Relaxed structures: Ca2GdO3

In Ca2GdO3, one Ca atom in 8 was replaced by Hf or Ta. All runs used one cell of 24 atoms, in which the atoms and the lattice relaxed.

Ca2GdO3 (C2/m), spin-polarized, relaxed in PBEsol:
{"group": "C2/m", "cell": {"a": 5.837, "b": 3.367, "c": 8.366, "beta": 90.03}, "sites": [["Ca", "4i", 0.1665, 0.5, 0.3368], ["Gd", "2a", 0, 0, 0], ["O", "2c", 0, 0, 0.5], ["O", "4i", 0.167, 0.5, 0.8298]]}

Hf substituting for Ca in Ca2GdO3 (C2/m), 1 in 8, spin-polarized, relaxed in PBEsol:
24
Lattice="6.6998 0 0 3.3499 -5.8085 0.0005 -3.3499 0.0007 -8.2671" pbc="T T T"
Gd 0 -5.783 -8.245
Gd -1.65 -2.915 -8.239
Gd 1.65 -2.915 -8.239
Gd 0 0 -8.221
O 3.35 -1.939 -6.842
O 1.619 -4.806 -6.722
O 5.081 -4.806 -6.722
O 0 -2.002 -6.724
Hf 0 -3.874 -5.597
Ca 3.35 -3.877 -5.487
Ca 1.671 -0.965 -5.494
Ca 5.029 -0.965 -5.494
O 6.7 -5.664 -4.245
O 1.547 -2.976 -4.244
O 5.152 -2.976 -4.244
O 0 -0.002 -4.117
Ca 1.669 -4.84 -2.771
Ca 5.03 -4.84 -2.771
Ca 0 -1.94 -2.77
Ca 3.35 -1.932 -2.766
O 3.35 -3.849 -1.474
O 6.7 -3.87 -1.408
O 1.694 -0.978 -1.45
O 5.005 -0.978 -1.45

Ta substituting for Ca in Ca2GdO3 (C2/m), 1 in 8, spin-polarized, relaxed in PBEsol:
24
Lattice="6.7128 0 0 3.3564 -5.8132 -0.0008 -3.3564 -0.0011 -8.1779" pbc="T T T"
Gd 0 -5.76 -8.112
Gd 3.356 -5.813 -8.123
Gd -1.632 -2.932 -8.103
Gd 1.632 -2.932 -8.103
O 3.356 -1.938 -6.785
O 1.675 -4.843 -6.69
O 5.037 -4.843 -6.69
O 0 -1.947 -6.684
Ta 0 -3.882 -5.64
Ca 3.356 -3.877 -5.419
Ca 1.678 -0.969 -5.42
Ca 5.035 -0.969 -5.42
O 6.713 -5.685 -4.197
O 1.567 -2.969 -4.189
O 5.146 -2.969 -4.189
O 0 -0.004 -4.063
Ca 1.663 -4.836 -2.775
Ca 5.049 -4.836 -2.775
Ca 0 -1.956 -2.753
Ca 3.356 -1.938 -2.755
O 3.356 -3.854 -1.449
O 6.713 -3.886 -1.363
O 1.711 -0.974 -1.402
O 5.001 -0.974 -1.402

Ta substituting for Ca in Ca2GdO3 (C2/m), 1 in 8, spin-polarized, relaxed in HSE06 (doubtful):
24
Lattice="6.7627 0 0 3.3813 -5.8938 -0.0188 -3.3813 -0.0264 -8.2311" pbc="T T T"
Gd 0 -5.858 -8.167
Gd 0 -0.055 -8.2
Gd -1.594 -2.984 -8.138
Gd 1.594 -2.984 -8.138
O 1.726 -4.979 -6.807
O 5.037 -4.979 -6.807
O 3.381 -1.959 -6.848
O 0 -1.893 -6.726
Ta 0 -3.919 -5.756
Ca 3.381 -3.939 -5.48
Ca 1.694 -1.004 -5.439
Ca 5.069 -1.004 -5.439
O 6.763 -5.834 -4.212
O 1.628 -2.988 -4.177
O 5.135 -2.988 -4.177
O 0 -0.02 -4.094
Ca 1.67 -4.91 -2.841
Ca 5.092 -4.91 -2.841
Ca 6.763 -1.999 -2.774
Ca 3.381 -1.993 -2.75
O 3.381 -4.003 -1.485
O 6.763 -3.981 -1.374
O 1.708 -0.957 -1.396
O 5.054 -0.957 -1.396
